Relaxed structures: Ge2Sn4Se5Te

Biaxial strain was applied to Ge2Sn4Se5Te in the (11-20) plane. Positive strain is tensile. The atoms and the rest of the lattice relaxed, so that the only stress is the imposed one.

Ge2Sn4Se5Te (P3m1), relaxed in r2SCAN (our DFT code):
{"group": "P3m1", "cell": {"a": 4.166, "c": 21.824}, "sites": [["Ge", "1b", "1/3", "2/3", 0.49], ["Ge", "1b", "1/3", "2/3", 0.999], ["Se", "1a", 0, 0, 0.4323], ["Se", "1b", "1/3", "2/3", 0.2617], ["Se", "1b", "1/3", "2/3", 0.7528], ["Se", "1c", "2/3", "1/3", 0.0908], ["Se", "1c", "2/3", "1/3", 0.582], ["Sn", "1a", 0, 0, 0.159], ["Sn", "1a", 0, 0, 0.6502], ["Sn", "1c", "2/3", "1/3", 0.3304], ["Sn", "1c", "2/3", "1/3", 0.821], ["Te", "1a", 0, 0, 0.9307]]}

Ge2Sn4Se5Te (P3m1), relaxed in optB88-vdW (VASP):
{"group": "P3m1", "cell": {"a": 4.217, "c": 21.391}, "sites": [["Ge", "1b", "1/3", "2/3", 0.0019], ["Ge", "1b", "1/3", "2/3", 0.4919], ["Se", "1a", 0, 0, 0.43], ["Se", "1b", "1/3", "2/3", 0.2594], ["Se", "1b", "1/3", "2/3", 0.7499], ["Se", "1c", "2/3", "1/3", 0.0891], ["Se", "1c", "2/3", "1/3", 0.5796], ["Sn", "1a", 0, 0, 0.1617], ["Sn", "1a", 0, 0, 0.6522], ["Sn", "1c", "2/3", "1/3", 0.3325], ["Sn", "1c", "2/3", "1/3", 0.8224], ["Te", "1a", 0, 0, 0.9295]]}

Ge2Sn4Se5Te (P3m1), relaxed in TPSS (VASP):
{"group": "P3m1", "cell": {"a": 4.199, "c": 21.079}, "sites": [["Ge", "1b", "1/3", "2/3", 0.0034], ["Ge", "1b", "1/3", "2/3", 0.4929], ["Se", "1a", 0, 0, 0.4292], ["Se", "1b", "1/3", "2/3", 0.2584], ["Se", "1b", "1/3", "2/3", 0.7484], ["Se", "1c", "2/3", "1/3", 0.0881], ["Se", "1c", "2/3", "1/3", 0.5781], ["Sn", "1a", 0, 0, 0.1627], ["Sn", "1a", 0, 0, 0.6527], ["Sn", "1c", "2/3", "1/3", 0.3338], ["Sn", "1c", "2/3", "1/3", 0.8232], ["Te", "1a", 0, 0, 0.929]]}

Ge2Sn4Se5Te (P3m1), -0.5% biaxial strain in the (11-20) plane, relaxed in r2SCAN (our DFT code):
{"group": "Cm", "cell": {"a": 7.179, "b": 4.177, "c": 21.717, "beta": 90.0}, "sites": [["Ge", "2a", 0.3331, 0, 0.4903], ["Ge", "2a", 0.3343, 0, 0.9993], ["Se", "2a", 0.1661, 0.5, 0.5817], ["Se", "2a", 0.1665, 0.5, 0.0906], ["Se", "2a", 0.3329, 0, 0.7525], ["Se", "2a", 0.3331, 0, 0.2614], ["Se", "2a", 0.4998, 0.5, 0.432], ["Sn", "2a", 0.0004, 0, 0.1594], ["Sn", "2a", 0.1667, 0.5, 0.8212], ["Sn", "2a", 0.1669, 0.5, 0.3307], ["Sn", "2a", 0.4998, 0.5, 0.6504], ["Te", "2a", 0.0002, 0, 0.9305]]}

Ge2Sn4Se5Te (P3m1), -0.5% biaxial strain in the (11-20) plane, relaxed in PBEsol (our DFT code):
{"group": "Cm", "cell": {"a": 7.141, "b": 4.156, "c": 20.504, "beta": 90.0}, "sites": [["Ge", "2a", 0.3345, 0, 0.4948], ["Ge", "2a", 0.3345, 0, 0.0055], ["Se", "2a", 0.1656, 0.5, 0.5757], ["Se", "2a", 0.166, 0.5, 0.086], ["Se", "2a", 0.3324, 0, 0.7464], ["Se", "2a", 0.3327, 0, 0.2566], ["Se", "2a", 0.4994, 0.5, 0.4278], ["Sn", "2a", 0.0002, 0, 0.6542], ["Sn", "2a", 0.0007, 0, 0.1643], ["Sn", "2a", 0.1669, 0.5, 0.825], ["Sn", "2a", 0.1674, 0.5, 0.3357], ["Te", "2a", 0.4996, 0.5, 0.928]]}

Ge2Sn4Se5Te (P3m1), -0.5% biaxial strain in the (11-20) plane, relaxed in N12 (VASP):
{"group": "Cm", "cell": {"a": 7.136, "b": 4.152, "c": 21.325, "beta": 90.0}, "sites": [["Ge", "2a", 0.3338, 0, 0.4909], ["Ge", "2a", 0.3342, 0, 0.0003], ["Se", "2a", 0.1659, 0.5, 0.5806], ["Se", "2a", 0.1664, 0.5, 0.0896], ["Se", "2a", 0.3326, 0, 0.7516], ["Se", "2a", 0.3331, 0, 0.2606], ["Se", "2a", 0.4998, 0.5, 0.4319], ["Sn", "2a", 0.0005, 0, 0.1599], ["Sn", "2a", 0.1667, 0.5, 0.8217], ["Sn", "2a", 0.1672, 0.5, 0.3314], ["Sn", "2a", 0.4999, 0.5, 0.6509], ["Te", "2a", 0.4999, 0.5, 0.9306]]}

Ge2Sn4Se5Te (P3m1), -0.5% biaxial strain in the (11-20) plane, relaxed in TPSS (VASP):
{"group": "Cm", "cell": {"a": 7.238, "b": 4.212, "c": 20.957, "beta": 90.0}, "sites": [["Ge", "2a", 0.3342, 0, 0.4933], ["Ge", "2a", 0.3344, 0, 0.004], ["Se", "2a", 0.1658, 0.5, 0.5775], ["Se", "2a", 0.1662, 0.5, 0.0877], ["Se", "2a", 0.3326, 0, 0.7479], ["Se", "2a", 0.3328, 0, 0.258], ["Se", "2a", 0.4996, 0.5, 0.4287], ["Sn", "2a", 0.0001, 0, 0.6531], ["Sn", "2a", 0.0006, 0, 0.1632], ["Sn", "2a", 0.1668, 0.5, 0.8236], ["Sn", "2a", 0.1673, 0.5, 0.3343], ["Te", "2a", 0.4997, 0.5, 0.9287]]}

Ge2Sn4Se5Te (P3m1), -1% biaxial strain in the (11-20) plane, relaxed in r2SCAN (our DFT code):
{"group": "Cm", "cell": {"a": 7.143, "b": 4.188, "c": 21.608, "beta": 90.0}, "sites": [["Ge", "2a", 0.3336, 0, 0.4905], ["Ge", "2a", 0.3351, 0, 0.9997], ["Se", "2a", 0.1653, 0.5, 0.5814], ["Se", "2a", 0.1663, 0.5, 0.0903], ["Se", "2a", 0.3323, 0, 0.7521], ["Se", "2a", 0.333, 0, 0.2611], ["Se", "2a", 0.4999, 0.5, 0.4317], ["Sn", "2a", 0.0008, 0, 0.1597], ["Sn", "2a", 0.1666, 0.5, 0.8214], ["Sn", "2a", 0.1673, 0.5, 0.331], ["Sn", "2a", 0.4996, 0.5, 0.6507], ["Te", "2a", 0.0003, 0, 0.9303]]}

Ge2Sn4Se5Te (P3m1), -1% biaxial strain in the (11-20) plane, relaxed in PBEsol (our DFT code):
{"group": "Cm", "cell": {"a": 7.105, "b": 4.169, "c": 20.4, "beta": 90.0}, "sites": [["Ge", "2a", 0.3352, 0, 0.4951], ["Ge", "2a", 0.3356, 0, 0.006], ["Se", "2a", 0.1648, 0.5, 0.5752], ["Se", "2a", 0.1655, 0.5, 0.0856], ["Se", "2a", 0.3317, 0, 0.746], ["Se", "2a", 0.3322, 0, 0.2562], ["Se", "2a", 0.4989, 0.5, 0.4274], ["Sn", "2a", 0.0004, 0, 0.6546], ["Sn", "2a", 0.0013, 0, 0.1647], ["Sn", "2a", 0.1671, 0.5, 0.8254], ["Sn", "2a", 0.168, 0.5, 0.3361], ["Te", "2a", 0.4993, 0.5, 0.9277]]}

Ge2Sn4Se5Te (P3m1), -1% biaxial strain in the (11-20) plane, relaxed in N12 (VASP):
{"group": "Cm", "cell": {"a": 7.1, "b": 4.164, "c": 21.218, "beta": 90.0}, "sites": [["Ge", "2a", 0.334, 0, 0.4912], ["Ge", "2a", 0.3352, 0, 0.0006], ["Se", "2a", 0.165, 0.5, 0.5803], ["Se", "2a", 0.1662, 0.5, 0.0893], ["Se", "2a", 0.332, 0, 0.7512], ["Se", "2a", 0.333, 0, 0.2604], ["Se", "2a", 0.4998, 0.5, 0.4316], ["Sn", "2a", 0.0011, 0, 0.1602], ["Sn", "2a", 0.1666, 0.5, 0.8219], ["Sn", "2a", 0.1677, 0.5, 0.3318], ["Sn", "2a", 0.4997, 0.5, 0.6511], ["Te", "2a", 0.4999, 0.5, 0.9303]]}

Ge2Sn4Se5Te (P3m1), -1% biaxial strain in the (11-20) plane, relaxed in TPSS (VASP):
{"group": "Cm", "cell": {"a": 7.202, "b": 4.225, "c": 20.852, "beta": 90.0}, "sites": [["Ge", "2a", 0.3336, 0, 0.4937], ["Ge", "2a", 0.3353, 0, 0.0044], ["Se", "2a", 0.1655, 0.5, 0.5771], ["Se", "2a", 0.1662, 0.5, 0.0873], ["Se", "2a", 0.3324, 0, 0.7475], ["Se", "2a", 0.3327, 0, 0.2577], ["Se", "2a", 0.4994, 0.5, 0.4284], ["Sn", "2a", 0.0011, 0, 0.1635], ["Sn", "2a", 0.1668, 0.5, 0.8239], ["Sn", "2a", 0.1673, 0.5, 0.3347], ["Sn", "2a", 0.4999, 0.5, 0.6534], ["Te", "2a", 0.4998, 0.5, 0.9284]]}

Ge2Sn4Se5Te (P3m1), -1.5% biaxial strain in the (11-20) plane, relaxed in r2SCAN (our DFT code):
{"group": "Cm", "cell": {"a": 7.107, "b": 4.2, "c": 21.498, "beta": 90.0}, "sites": [["Ge", "2a", 0.3335, 0, 0.4908], ["Ge", "2a", 0.3361, 0, 0], ["Se", "2a", 0.1647, 0.5, 0.5811], ["Se", "2a", 0.1661, 0.5, 0.0901], ["Se", "2a", 0.3319, 0, 0.7517], ["Se", "2a", 0.3327, 0, 0.2609], ["Se", "2a", 0.4996, 0.5, 0.4315], ["Sn", "2a", 0.0013, 0, 0.16], ["Sn", "2a", 0.1666, 0.5, 0.8216], ["Sn", "2a", 0.1676, 0.5, 0.3313], ["Sn", "2a", 0.4996, 0.5, 0.6509], ["Te", "2a", 0.0003, 0, 0.9302]]}

Ge2Sn4Se5Te (P3m1), -1.5% biaxial strain in the (11-20) plane, relaxed in PBEsol (our DFT code):
{"group": "Cm", "cell": {"a": 7.069, "b": 4.182, "c": 20.297, "beta": 90.0}, "sites": [["Ge", "2a", 0.3353, 0, 0.4955], ["Ge", "2a", 0.3364, 0, 0.0064], ["Se", "2a", 0.1644, 0.5, 0.5748], ["Se", "2a", 0.1653, 0.5, 0.0853], ["Se", "2a", 0.3313, 0, 0.7455], ["Se", "2a", 0.332, 0, 0.2559], ["Se", "2a", 0.4987, 0.5, 0.427], ["Sn", "2a", 0.0003, 0, 0.6549], ["Sn", "2a", 0.0017, 0, 0.1651], ["Sn", "2a", 0.1671, 0.5, 0.8257], ["Sn", "2a", 0.1682, 0.5, 0.3365], ["Te", "2a", 0.4992, 0.5, 0.9275]]}

Ge2Sn4Se5Te (P3m1), -1.5% biaxial strain in the (11-20) plane, relaxed in N12 (VASP):
{"group": "Cm", "cell": {"a": 7.064, "b": 4.175, "c": 21.111, "beta": 90.0}, "sites": [["Ge", "2a", 0.3347, 0, 0.4914], ["Ge", "2a", 0.3361, 0, 0.001], ["Se", "2a", 0.1641, 0.5, 0.5799], ["Se", "2a", 0.1659, 0.5, 0.0891], ["Se", "2a", 0.3312, 0, 0.7508], ["Se", "2a", 0.3327, 0, 0.2601], ["Se", "2a", 0.4996, 0.5, 0.4314], ["Sn", "2a", 0.0017, 0, 0.1606], ["Sn", "2a", 0.1666, 0.5, 0.8221], ["Sn", "2a", 0.1682, 0.5, 0.3321], ["Sn", "2a", 0.4995, 0.5, 0.6513], ["Te", "2a", 0.4997, 0.5, 0.9302]]}

Ge2Sn4Se5Te (P3m1), -1.5% biaxial strain in the (11-20) plane, relaxed in optB88-vdW (VASP):
{"group": "Cm", "cell": {"a": 7.196, "b": 4.255, "c": 21.063, "beta": 90.0}, "sites": [["Ge", "2a", 0.3347, 0, 0.4927], ["Ge", "2a", 0.3361, 0, 0.0032], ["Se", "2a", 0.1645, 0.5, 0.5783], ["Se", "2a", 0.1656, 0.5, 0.0882], ["Se", "2a", 0.3315, 0, 0.7488], ["Se", "2a", 0.3323, 0, 0.2584], ["Se", "2a", 0.4992, 0.5, 0.429], ["Sn", "2a", 0.0001, 0, 0.653], ["Sn", "2a", 0.0014, 0, 0.1627], ["Sn", "2a", 0.1669, 0.5, 0.8234], ["Sn", "2a", 0.168, 0.5, 0.3335], ["Te", "2a", 0.4995, 0.5, 0.9289]]}

Ge2Sn4Se5Te (P3m1), -1.5% biaxial strain in the (11-20) plane, relaxed in TPSS (VASP):
{"group": "Cm", "cell": {"a": 7.165, "b": 4.238, "c": 20.747, "beta": 90.0}, "sites": [["Ge", "2a", 0.3352, 0, 0.4941], ["Ge", "2a", 0.3367, 0, 0.0048], ["Se", "2a", 0.1642, 0.5, 0.5767], ["Se", "2a", 0.1653, 0.5, 0.0869], ["Se", "2a", 0.3313, 0, 0.747], ["Se", "2a", 0.3319, 0, 0.2573], ["Se", "2a", 0.4987, 0.5, 0.4281], ["Sn", "2a", 0.0003, 0, 0.6537], ["Sn", "2a", 0.0018, 0, 0.1639], ["Sn", "2a", 0.1672, 0.5, 0.8243], ["Sn", "2a", 0.1682, 0.5, 0.3351], ["Te", "2a", 0.4993, 0.5, 0.9281]]}

Ge2Sn4Se5Te (P3m1), -1.5% biaxial strain in the (11-20) plane, other dimensions held, relaxed in r2SCAN (our DFT code):
{"group": "Cm", "cell": {"a": 7.107, "b": 4.166, "c": 21.498, "beta": 90.0}, "sites": [["Ge", "2a", 0.3332, 0, 0.491], ["Ge", "2a", 0.3349, 0, 0.0003], ["Se", "2a", 0.1656, 0.5, 0.5807], ["Se", "2a", 0.1665, 0.5, 0.0899], ["Se", "2a", 0.3326, 0, 0.7514], ["Se", "2a", 0.3331, 0, 0.2607], ["Se", "2a", 0.4999, 0.5, 0.4314], ["Sn", "2a", 0.0007, 0, 0.1602], ["Sn", "2a", 0.1666, 0.5, 0.8218], ["Sn", "2a", 0.1671, 0.5, 0.3316], ["Sn", "2a", 0.4996, 0.5, 0.6511], ["Te", "2a", 0.0003, 0, 0.9301]]}

Ge2Sn4Se5Te (P3m1), -1.5% biaxial strain in the (11-20) plane, other dimensions held, relaxed in PBEsol (our DFT code):
{"group": "Cm", "cell": {"a": 7.069, "b": 4.143, "c": 20.297, "beta": 90.0}, "sites": [["Ge", "2a", 0.3344, 0, 0.4958], ["Ge", "2a", 0.3351, 0, 0.0067], ["Se", "2a", 0.1654, 0.5, 0.5744], ["Se", "2a", 0.1659, 0.5, 0.0849], ["Se", "2a", 0.3322, 0, 0.7452], ["Se", "2a", 0.3326, 0, 0.2556], ["Se", "2a", 0.4993, 0.5, 0.4268], ["Sn", "2a", 0.0001, 0, 0.6551], ["Sn", "2a", 0.001, 0, 0.1654], ["Sn", "2a", 0.1669, 0.5, 0.826], ["Sn", "2a", 0.1675, 0.5, 0.3368], ["Te", "2a", 0.4996, 0.5, 0.9273]]}

Ge2Sn4Se5Te (P3m1), -1.5% biaxial strain in the (11-20) plane, other dimensions held, relaxed in N12 (VASP):
{"group": "Cm", "cell": {"a": 7.064, "b": 4.141, "c": 21.111, "beta": 90.0}, "sites": [["Ge", "2a", 0.3337, 0, 0.4917], ["Ge", "2a", 0.3349, 0, 0.0012], ["Se", "2a", 0.1652, 0.5, 0.5796], ["Se", "2a", 0.1663, 0.5, 0.0888], ["Se", "2a", 0.3322, 0, 0.7506], ["Se", "2a", 0.333, 0, 0.2599], ["Se", "2a", 0.4997, 0.5, 0.4313], ["Sn", "2a", 0.0011, 0, 0.1607], ["Sn", "2a", 0.1667, 0.5, 0.8224], ["Sn", "2a", 0.1676, 0.5, 0.3324], ["Sn", "2a", 0.4998, 0.5, 0.6515], ["Te", "2a", 0.4999, 0.5, 0.93]]}

Ge2Sn4Se5Te (P3m1), -1.5% biaxial strain in the (11-20) plane, other dimensions held, relaxed in TPSS (VASP):
{"group": "Cm", "cell": {"a": 7.165, "b": 4.2, "c": 20.747, "beta": 90.0}, "sites": [["Ge", "2a", 0.3348, 0, 0.4943], ["Ge", "2a", 0.3354, 0, 0.0051], ["Se", "2a", 0.1651, 0.5, 0.5763], ["Se", "2a", 0.1657, 0.5, 0.0866], ["Se", "2a", 0.3319, 0, 0.7467], ["Se", "2a", 0.3324, 0, 0.257], ["Se", "2a", 0.4992, 0.5, 0.4278], ["Sn", "2a", 0.0003, 0, 0.654], ["Sn", "2a", 0.0011, 0, 0.1642], ["Sn", "2a", 0.167, 0.5, 0.8246], ["Sn", "2a", 0.1677, 0.5, 0.3353], ["Te", "2a", 0.4995, 0.5, 0.928]]}
